Relaxed structures: Pb3CdSe2Te2

Biaxial strain was applied to Pb3CdSe2Te2 in the (11-20) plane. Positive strain is tensile. Indices refer to the conventional cell of the ordered crystal (R-3m). The atoms and the rest of the lattice relaxed, so that the only stress is the imposed one.

Pb3CdSe2Te2 (R-3m), -1.5% biaxial strain in the (11-20) plane, relaxed in r2SCAN (VASP):
{"group": "C2/m", "cell": {"a": 7.515, "b": 4.484, "c": 14.403, "beta": 100.02}, "sites": [["Cd", "2a", 0, 0, 0], ["Pb", "2d", 0, 0.5, 0.5], ["Pb", "4i", 0.2382, 0.5, 0.2247], ["Se", "4i", 0.1423, 0.5, 0.8977], ["Te", "4i", 0.1176, 0, 0.3625]]}

Pb3CdSe2Te2 (R-3m), -1.5% biaxial strain in the (11-20) plane, relaxed in PBEsol (VASP):
{"group": "C2/m", "cell": {"a": 7.428, "b": 4.427, "c": 14.185, "beta": 100.05}, "sites": [["Cd", "2a", 0, 0, 0], ["Pb", "2d", 0, 0.5, 0.5], ["Pb", "4i", 0.2383, 0.5, 0.2241], ["Se", "4i", 0.1403, 0.5, 0.8984], ["Te", "4i", 0.1182, 0, 0.3623]]}

Pb3CdSe2Te2 (R-3m), -0.75% biaxial strain in the (11-20) plane, relaxed in r2SCAN (VASP):
{"group": "C2/m", "cell": {"a": 7.573, "b": 4.443, "c": 14.513, "beta": 100.02}, "sites": [["Cd", "2a", 0, 0, 0], ["Pb", "2d", 0, 0.5, 0.5], ["Pb", "4i", 0.24, 0.5, 0.2248], ["Se", "4i", 0.1376, 0.5, 0.8979], ["Te", "4i", 0.1192, 0, 0.3626]]}

Pb3CdSe2Te2 (R-3m), -0.75% biaxial strain in the (11-20) plane, relaxed in PBEsol (VASP):
{"group": "C2/m", "cell": {"a": 7.484, "b": 4.39, "c": 14.293, "beta": 100.05}, "sites": [["Cd", "2a", 0, 0, 0], ["Pb", "2d", 0, 0.5, 0.5], ["Pb", "4i", 0.2399, 0.5, 0.2242], ["Se", "4i", 0.1367, 0.5, 0.8984], ["Te", "4i", 0.1195, 0, 0.3623]]}

Pb3CdSe2Te2 (R-3m), +0.75% biaxial strain in the (11-20) plane, relaxed in r2SCAN (VASP):
{"group": "C2/m", "cell": {"a": 7.687, "b": 4.369, "c": 14.732, "beta": 100.02}, "sites": [["Cd", "2a", 0, 0, 0], ["Pb", "2d", 0, 0.5, 0.5], ["Pb", "4i", 0.2431, 0.5, 0.2252], ["Se", "4i", 0.1273, 0.5, 0.8977], ["Te", "4i", 0.1226, 0, 0.3628]]}

Pb3CdSe2Te2 (R-3m), +0.75% biaxial strain in the (11-20) plane, relaxed in PBEsol (VASP):
{"group": "C2/m", "cell": {"a": 7.597, "b": 4.32, "c": 14.509, "beta": 100.05}, "sites": [["Cd", "2a", 0, 0, 0], ["Pb", "2d", 0, 0.5, 0.5], ["Pb", "4i", 0.243, 0.5, 0.2246], ["Se", "4i", 0.1286, 0.5, 0.8982], ["Te", "4i", 0.1222, 0, 0.3626]]}

Pb3CdSe2Te2 (R-3m), +1.5% biaxial strain in the (11-20) plane, relaxed in r2SCAN (VASP):
{"group": "C2/m", "cell": {"a": 7.744, "b": 4.336, "c": 14.842, "beta": 100.02}, "sites": [["Cd", "2a", 0, 0, 0], ["Pb", "2d", 0, 0.5, 0.5], ["Pb", "4i", 0.2443, 0.5, 0.2254], ["Se", "4i", 0.1218, 0.5, 0.8974], ["Te", "4i", 0.1243, 0, 0.3629]]}

Pb3CdSe2Te2 (R-3m), +1.5% biaxial strain in the (11-20) plane, relaxed in PBEsol (VASP):
{"group": "C2/m", "cell": {"a": 7.654, "b": 4.287, "c": 14.617, "beta": 100.05}, "sites": [["Cd", "2a", 0, 0, 0], ["Pb", "2d", 0, 0.5, 0.5], ["Pb", "4i", 0.2445, 0.5, 0.2249], ["Se", "4i", 0.1241, 0.5, 0.8979], ["Te", "4i", 0.1237, 0, 0.3627]]}

Pb3CdSe2Te2 (R-3m), +1.5% biaxial strain in the (11-20) plane, other dimensions held, relaxed in r2SCAN (VASP):
{"group": "C2/m", "cell": {"a": 7.744, "b": 4.405, "c": 14.842, "beta": 100.02}, "sites": [["Cd", "2a", 0, 0, 0], ["Pb", "2d", 0, 0.5, 0.5], ["Pb", "4i", 0.2427, 0.5, 0.2253], ["Se", "4i", 0.1266, 0.5, 0.8976], ["Te", "4i", 0.1227, 0, 0.3629]]}

Pb3CdSe2Te2 (R-3m), +1.5% biaxial strain in the (11-20) plane, other dimensions held, relaxed in PBEsol (VASP):
{"group": "C2/m", "cell": {"a": 7.654, "b": 4.354, "c": 14.617, "beta": 100.05}, "sites": [["Cd", "2a", 0, 0, 0], ["Pb", "2d", 0, 0.5, 0.5], ["Pb", "4i", 0.2429, 0.5, 0.2248], ["Se", "4i", 0.128, 0.5, 0.8981], ["Te", "4i", 0.1224, 0, 0.3627]]}
